Relaxed structures: YAuSi

In YAuSi, one Si atom in 8 was replaced by Ga or Sn. All runs used one cell of 24 atoms, in which the atoms and the lattice relaxed.

YAuSi (P63/mmc), relaxed in PBEsol:
{"group": "P6_3/mmc", "cell": {"a": 4.234, "c": 7.768}, "sites": [["Au", "2d", "1/3", "2/3", 0.75], ["Si", "2c", "1/3", "2/3", 0.25], ["Y", "2a", 0, 0, 0]]}

YAuSi (P63/mmc), relaxed in r2SCAN+SOC:
{"group": "P6_3/mmc", "cell": {"a": 4.227, "c": 7.997}, "sites": [["Au", "2c", "1/3", "2/3", 0.25], ["Si", "2d", "1/3", "2/3", 0.75], ["Y", "2a", 0, 0, 0]]}

YAuSi (P63/mmc), relaxed in HSEsol:
{"group": "P6_3/mmc", "cell": {"a": 4.236, "c": 7.765}, "sites": [["Au", "2d", "1/3", "2/3", 0.75], ["Si", "2c", "1/3", "2/3", 0.25], ["Y", "2a", 0, 0, 0]]}

Ga substituting for Si in YAuSi (P63/mmc), 1 in 8, relaxed in r2SCAN:
{"group": "P-6m2", "cell": {"a": 8.56, "c": 7.842}, "sites": [["Au", "1a", 0, 0, 0], ["Au", "1f", "2/3", "1/3", 0.5], ["Au", "3j", 0.0002, 0.5001, 0], ["Au", "3k", 0.1694, 0.3388, 0.5], ["Ga", "1b", 0, 0, 0.5], ["Si", "1e", "2/3", "1/3", 0], ["Si", "3j", 0.1671, 0.3342, 0], ["Si", "3k", 0.5004, 0.0008, 0.5], ["Y", "2h", "1/3", "2/3", 0.2501], ["Y", "6n", 0.3343, 0.1671, 0.2503]]}

Ga substituting for Si in YAuSi (P63/mmc), 1 in 8, relaxed in PBEsol:
{"group": "P-6m2", "cell": {"a": 8.537, "c": 7.645}, "sites": [["Au", "1a", 0, 0, 0], ["Au", "1f", "2/3", "1/3", 0.5], ["Au", "3j", 0.0003, 0.5002, 0], ["Au", "3k", 0.1694, 0.3387, 0.5], ["Ga", "1b", 0, 0, 0.5], ["Si", "1e", "2/3", "1/3", 0], ["Si", "3j", 0.1667, 0.3335, 0], ["Si", "3k", 0.5004, 0.0007, 0.5], ["Y", "2h", "1/3", "2/3", 0.2498], ["Y", "6n", 0.335, 0.1675, 0.2504]]}

Ga substituting for Si in YAuSi (P63/mmc), 1 in 8, relaxed in r2SCAN+SOC:
{"group": "P-6m2", "cell": {"a": 8.523, "c": 7.88}, "sites": [["Au", "1a", 0, 0, 0], ["Au", "1f", "2/3", "1/3", 0.5], ["Au", "3j", 0.0002, 0.5001, 0], ["Au", "3k", 0.1696, 0.3391, 0.5], ["Ga", "1b", 0, 0, 0.5], ["Si", "1e", "2/3", "1/3", 0], ["Si", "3j", 0.1671, 0.3342, 0], ["Si", "3k", 0.5004, 0.0008, 0.5], ["Y", "2h", "1/3", "2/3", 0.2506], ["Y", "6n", 0.3343, 0.1671, 0.2507]]}

Ga substituting for Si in YAuSi (P63/mmc), 1 in 8, relaxed in HSE06:
{"group": "P-6m2", "cell": {"a": 8.593, "c": 7.762}, "sites": [["Au", "1a", 0, 0, 0], ["Au", "1f", "2/3", "1/3", 0.5], ["Au", "3j", 0.0003, 0.5001, 0], ["Au", "3k", 0.1694, 0.3389, 0.5], ["Ga", "1b", 0, 0, 0.5], ["Si", "1e", "2/3", "1/3", 0], ["Si", "3j", 0.1671, 0.3341, 0], ["Si", "3k", 0.5004, 0.0009, 0.5], ["Y", "2h", "1/3", "2/3", 0.2501], ["Y", "6n", 0.3346, 0.1673, 0.25]]}

Ga substituting for Si in YAuSi (P63/mmc), 1 in 8, relaxed in HSEsol:
{"group": "P-6m2", "cell": {"a": 8.533, "c": 7.668}, "sites": [["Au", "1a", 0, 0, 0], ["Au", "1f", "2/3", "1/3", 0.5], ["Au", "3j", 0.0053, 0.5026, 0], ["Au", "3k", 0.1668, 0.3336, 0.5], ["Ga", "1e", "2/3", "1/3", 0], ["Si", "1b", 0, 0, 0.5], ["Si", "3j", 0.1662, 0.3325, 0], ["Si", "3k", 0.0007, 0.5003, 0.5], ["Y", "2h", "1/3", "2/3", 0.2498], ["Y", "6n", 0.3321, 0.1661, 0.2497]]}

Sn substituting for Si in YAuSi (P63/mmc), 1 in 8, relaxed in r2SCAN:
{"group": "P-6m2", "cell": {"a": 8.588, "c": 7.947}, "sites": [["Au", "1b", 0, 0, 0.5], ["Au", "1c", "1/3", "2/3", 0], ["Au", "3j", 0.3344, 0.1672, 0], ["Au", "3k", 0.5102, 0.0205, 0.5], ["Si", "1a", 0, 0, 0], ["Si", "3j", 0.0007, 0.5003, 0], ["Si", "3k", 0.329, 0.1645, 0.5], ["Sn", "1d", "1/3", "2/3", 0.5], ["Y", "2i", "2/3", "1/3", 0.2465], ["Y", "6n", 0.1635, 0.3271, 0.2459]]}

Sn substituting for Si in YAuSi (P63/mmc), 1 in 8, relaxed in PBEsol:
{"group": "P-6m2", "cell": {"a": 8.57, "c": 7.735}, "sites": [["Au", "1b", 0, 0, 0.5], ["Au", "1e", "2/3", "1/3", 0], ["Au", "3j", 0.1767, 0.3534, 0], ["Au", "3k", 0.001, 0.5005, 0.5], ["Si", "1f", "2/3", "1/3", 0.5], ["Si", "3j", 0.5022, 0.0043, 0], ["Si", "3k", 0.1663, 0.3325, 0.5], ["Sn", "1a", 0, 0, 0], ["Y", "2h", "1/3", "2/3", 0.2534], ["Y", "6n", 0.3399, 0.17, 0.2535]]}

Sn substituting for Si in YAuSi (P63/mmc), 1 in 8, relaxed in r2SCAN+SOC:
{"group": "P-6m2", "cell": {"a": 8.557, "c": 7.97}, "sites": [["Au", "1a", 0, 0, 0], ["Au", "1f", "2/3", "1/3", 0.5], ["Au", "3j", 0.0204, 0.5102, 0], ["Au", "3k", 0.1672, 0.3344, 0.5], ["Si", "1b", 0, 0, 0.5], ["Si", "3j", 0.1646, 0.3291, 0], ["Si", "3k", 0.5004, 0.0007, 0.5], ["Sn", "1e", "2/3", "1/3", 0], ["Y", "2h", "1/3", "2/3", 0.2531], ["Y", "6n", 0.3271, 0.1635, 0.2542]]}

Sn substituting for Si in YAuSi (P63/mmc), 1 in 8, relaxed in HSE06:
{"group": "P-6m2", "cell": {"a": 8.622, "c": 7.848}, "sites": [["Au", "1b", 0, 0, 0.5], ["Au", "1e", "2/3", "1/3", 0], ["Au", "3j", 0.1765, 0.3529, 0], ["Au", "3k", 0.001, 0.5005, 0.5], ["Si", "1f", "2/3", "1/3", 0.5], ["Si", "3j", 0.5021, 0.0041, 0], ["Si", "3k", 0.1664, 0.3328, 0.5], ["Sn", "1a", 0, 0, 0], ["Y", "2h", "1/3", "2/3", 0.2527], ["Y", "6n", 0.3398, 0.1699, 0.2534]]}

Sn substituting for Si in YAuSi (P63/mmc), 1 in 8, relaxed in HSEsol:
{"group": "P-6m2", "cell": {"a": 8.563, "c": 7.754}, "sites": [["Au", "1b", 0, 0, 0.5], ["Au", "1c", "1/3", "2/3", 0], ["Au", "3j", 0.3343, 0.1671, 0], ["Au", "3k", 0.5096, 0.0192, 0.5], ["Si", "1a", 0, 0, 0], ["Si", "3j", 0.0005, 0.5003, 0], ["Si", "3k", 0.3293, 0.1646, 0.5], ["Sn", "1d", "1/3", "2/3", 0.5], ["Y", "2i", "2/3", "1/3", 0.2474], ["Y", "6n", 0.1635, 0.3271, 0.2467]]}
